Crystal record: TiMo3Se8 (Imm2)

TiMo3Se8 was modelled from MoTe2 (P63/mmc) by replacing 25% of the Mo by W in an ordered pattern, then replacing Te by Se, then replacing W by Ti.

VASP relaxed the cell in r2SCAN+rVV10, with PBE PAW potentials (Ti_sv, Se, Mo_sv), a 500 eV cutoff, Gaussian smearing of 0.1 eV. A copy was also relaxed with rev-vdW-DF2 (VASP).

Computing times, on virtual CPUs of a shared Intel Xeon server
Method | k-points | One run
r2SCAN+rVV10 (VASP) | 10×10×10 | 5.1 min on 16 CPUs
rev-vdW-DF2 (VASP) | 10×10×10 | 3.5 min on 16 CPUs
LAK (VASP) | 10×10×10 | 9.7 min on 12 CPUs
HSE06 (VASP) | 5×5×5 | 66 min on 16 CPUs
One run is the wall time to compute the 12-atom cell from scratch, at fixed geometry with those k-points, plus any analysis of its bands, orbitals and charges, which differs between methods.

The density of states is a broadened average over interpolated bands, and can be 20% or more from the value at the Fermi level itself.

Property | Method and value
Formation energy (eV/atom) | r2SCAN+rVV10 gives −0.816, rev-vdW-DF2 gives −0.735
Volume per atom (Å³) | r2SCAN+rVV10 gives 21.00, rev-vdW-DF2 gives 20.73
Density of states within 0.4 eV of E_F (states/eV per atom) | r2SCAN+rVV10 gives 0.33, rev-vdW-DF2 gives 0.39

It has no band gap in r2SCAN+rVV10, and the states at the Fermi level are mainly Mo d and Se p.

The crystal is orthorhombic, Imm2 (No. 44), with a = 3.341 Å, b = 25.913 Å, c = 5.823 Å. Its sites are Ti 2b (1/2, 0, 0.182); Mo 2a (0, 0, 0.659), 4d (0, 1/4, 0.334); Se 4d (0, 0.3134, 0.667), 4d (0, 0.1865, 0.667), 4d (0, 0.0647, 0.332), 4d (0, 0.4376, 0.331).